Crystal record: Nb4RuRhAl6 (P-3m1)

Nb4RuRhAl6 was built from Nb2RhAl3 (P63/mmc) by replacing 50% of the Rh by Ru in an ordered pattern.

How was it computed?
r2SCAN: meta-GGA DFT (our DFT code), gave the structure
HSE06: hybrid DFT (our DFT code), relaxed for itself
PBEsol: plane-wave DFT (our DFT code), relaxed for itself
RPA@r2SCAN: random-phase approximation (VASP), at the r2SCAN geometry

Computing times, on virtual CPUs of a shared AMD EPYC server
Method | k-points | One run
r2SCAN (our DFT code) | 7×7×4 | 41 s on 1 CPU
r2SCAN (VASP) | 7×7×4 | not given
PBEsol (our DFT code) | 7×7×4 | 27 s on 1 CPU
SCAN (VASP) | 7×7×4 | not given
MS1 (VASP) | 7×7×4 | not given
HSE06 (our DFT code) | 7×7×4 | 41 s on 6 CPUs
RPA@r2SCAN (VASP) | n/a | not given
One run is the wall time to compute the 12-atom cell from scratch, at fixed geometry with those k-points, plus any analysis of its bands, orbitals and charges, which differs between methods. The RPA's time for a cell covers about twenty starts of its program, on the primitive cell and several k-meshes, which count as one run.

The RPA's numerical error is about 5 meV per atom in a crystal with a clear gap and 15 in one without, or at times three times that, so it doesn't resolve smaller differences. HSE06 tends to make a metal's bands too wide and its moments too large, so a GGA is often nearer to measurement. The density of states is a broadened average over interpolated bands, and can be 20% or more from the value at the Fermi level itself. A review of the runs doubts the density of states, as the average over energy may be far from the value at the Fermi level itself, and can even change the other way.

Where are the atoms?
Trigonal, P-3m1 (No. 164), with a = 5.194 Å, c = 7.924 Å
Al 6i (0.3380, 0.1690, 0.251)
Nb 2d (1/3, 2/3, 0.073), 2d (1/3, 2/3, 0.429)
Ru 1a (0, 0, 0)
Rh 1b (0, 0, 1/2)

What does the calculation predict?
Property | Method and value
Formation energy (eV/atom) | r2SCAN gives −0.614, HSE06 gives −0.654, PBEsol gives −0.535, RPA@r2SCAN gives −0.553
Volume per atom (Å³) | r2SCAN gives 15.43, HSE06 gives 15.29, PBEsol gives 15.22
Bulk modulus (GPa) | r2SCAN gives 177, HSE06 gives 180, PBEsol gives 176
Density of states within 0.4 eV of E_F (states/eV per atom) | r2SCAN gives 0.58, HSE06 gives 0.45, PBEsol gives 0.60
Shear modulus (GPa) | r2SCAN gives 102, HSE06 gives 103, PBEsol gives 99
Debye temperature from elasticity (K) | r2SCAN gives 523, HSE06 gives 523, PBEsol gives 513

It has no band gap in r2SCAN. It has none in HSE06 either.

What is known of its stability?
At 0 K, PBEsol finds no imaginary vibration at the zone centre. Its r2SCAN energy of mixing from Nb2RhAl3 and Nb2RuAl3 in the P63/mmc structure is −3 meV/atom. In RPA@r2SCAN (VASP), at the r2SCAN geometry, this crystal's energy of mixing from Nb2RhAl3 and Nb2RuAl3 in the P63/mmc structure is −2.4 meV/atom.